Relaxed structures: LaNbSi3

One point defect at a time was put into LaNbSi3: Nb vacancy; Nb interstitial. The perfect cell has 30 atoms. Its lattice was held, and the atoms relaxed.

A neutral Nb vacancy in LaNbSi3 (P63/mmc), 30-atom cell, relaxed in r2SCAN:
{"group": "R-3", "cell": {"a": 10.773, "c": 17.513}, "sites": [["La", "18f", 0.0006, 0.668, 0.5825], ["Nb", "3a", 0, 0, 0], ["Nb", "6c", 0, 0, 0.1676], ["Nb", "6c", 0, 0, 0.3338], ["Si", "18f", 0.0002, 0.2014, 0.5824], ["Si", "18f", 0.0005, 0.7956, 0.0841], ["Si", "18f", 0.0006, 0.2054, 0.2502]]}

A neutral Nb vacancy in LaNbSi3 (P63/mmc), 30-atom cell, relaxed in PBEsol:
{"group": "R-3", "cell": {"a": 10.703, "c": 17.224}, "sites": [["La", "18f", 0.0008, 0.335, 0.4152], ["Nb", "3a", 0, 0, 0], ["Nb", "6c", 0, 0, 0.1677], ["Nb", "6c", 0, 0, 0.334], ["Si", "18f", 0.0005, 0.1948, 0.5754], ["Si", "18f", 0.0023, 0.2065, 0.2495], ["Si", "18f", 0.0027, 0.7967, 0.0852]]}

A neutral Nb interstitial in LaNbSi3 (P63/mmc), 30-atom cell, relaxed in r2SCAN:
31
Lattice="3.1099 -5.3865 -5.8378 -6.2198 0 -5.8378 3.1099 5.3865 -5.8378" pbc="T T T"
Nb -0.017 -0.12 -14.479
Si 1.881 1.091 -13.26
Si 0.005 -2.266 -13.04
Si -1.83 1.051 -12.628
Nb 6.138 -0.001 -11.655
Nb 0.12 -0.064 -11.573
La 2.88 2.294 -10.774
La -0.069 -3.569 -10.254
Si 4.428 -1.324 -10.288
Si -1.904 -1.094 -10.161
Si -0.05 2.264 -10.195
Si -1.277 4.309 -10.231
Si -3.314 -3.257 -10.146
Si 2.022 -1.056 -10.134
La -3.104 1.768 -10.053
Nb 3.733 0.773 -9.098
Nb 0.079 0.093 -8.765
Si 0.005 -2.142 -7.574
Si 1.165 -4.293 -7.408
Si 3.143 3.077 -7.395
La -3.142 -1.824 -7.281
Si -1.914 1.049 -7.271
La -0.012 3.566 -7.284
La 3.111 -1.9 -7.234
Si -4.331 1.027 -7.248
Si 1.944 1.068 -7.103
Nb -0.03 -0.001 -5.813
Si 1.932 -1.031 -4.352
Si -0.025 2.162 -4.352
Si -2.04 -0.962 -4.326
Nb -0.019 -0.013 -2.914

A neutral Nb interstitial in LaNbSi3 (P63/mmc), 30-atom cell, relaxed in PBEsol:
31
Lattice="3.0898 -5.3517 -5.7412 -6.1796 0 -5.7412 3.0898 5.3517 -5.7412" pbc="T T T"
Nb -0.031 -0.116 -14.24
Si 1.86 1.084 -13.054
Si 0.007 -2.242 -12.823
Si -1.797 1.049 -12.403
Nb 6.091 -0.002 -11.467
Nb 0.139 -0.062 -11.385
La 2.843 2.296 -10.598
La -0.07 -3.549 -10.092
Si 4.408 -1.334 -10.114
Si -1.287 4.29 -10.062
Si -3.293 -3.243 -9.975
Si -1.863 -1.077 -9.989
Si 2.003 -1.065 -9.96
Si -0.059 2.246 -10.046
La -3.084 1.754 -9.878
Nb 3.685 0.758 -8.952
Nb 0.099 0.109 -8.618
Si 0.009 -2.113 -7.47
Si 1.162 -4.27 -7.285
Si 3.123 3.071 -7.263
La -3.116 -1.804 -7.166
Si -1.888 1.038 -7.154
La -0.016 3.544 -7.166
La 3.096 -1.891 -7.108
Si -4.31 1.012 -7.127
Si 1.929 1.057 -6.963
Nb -0.031 -0.017 -5.721
Si 1.92 -1.02 -4.282
Si -2.031 -0.936 -4.253
Si -0.033 2.125 -4.277
Nb -0.019 -0.022 -2.861
